Trigonal Y2Pt2PSb from first principles

This crystal was built from Y2Pt2BiSb (R3m; itself made from YNiBi by substitution) by replacing Bi by P.

We optimised the atoms and lattice with plane-wave PBE in VASP, keeping the symmetry. For comparison we relaxed it with the machine-learned potential MACE-MPA-0.

Computing times, on virtual CPUs of a shared server
Method | k-points | One run
PBE (VASP) | 6×6×6 | 71 s on 1 CPU
MACE-MPA-0 | n/a | under 1 s on 1 CPU
One run is the wall time to compute the 6-atom cell from scratch, at fixed geometry with those k-points, plus any analysis of its bands, orbitals and charges, which differs between methods.

A machine-learned potential finds that this structure, once disturbed, distorts and gains at least 9 meV per atom. The formation energy's elemental references include orthorhombic P.

The crystal is trigonal (R3m). Its primitive cell in extended XYZ format, in Å:
6
Lattice="2.295 3.9751 0 -2.295 3.9751 0 0 -2.65 7.4372" pbc="T T T"
Y 0 0 5.656
Y 0 5.3 1.764
Sb 0 2.65 3.741
Pt 0 5.3 4.695
Pt 0 2.65 0.939
P 0 5.3 7.376

Property | Method and value
Formation energy (eV/atom) | PBE gives −1.120, MACE-MPA-0 gives −1.086
Volume per atom (Å³) | PBE gives 22.62, MACE-MPA-0 gives 22.44
Highest TO phonon at Γ (cm⁻¹) | PBE gives 211, MACE-MPA-0 gives 218

It has no band gap in PBE.

At 0 K, MACE-MPA-0 finds it unstable against strain.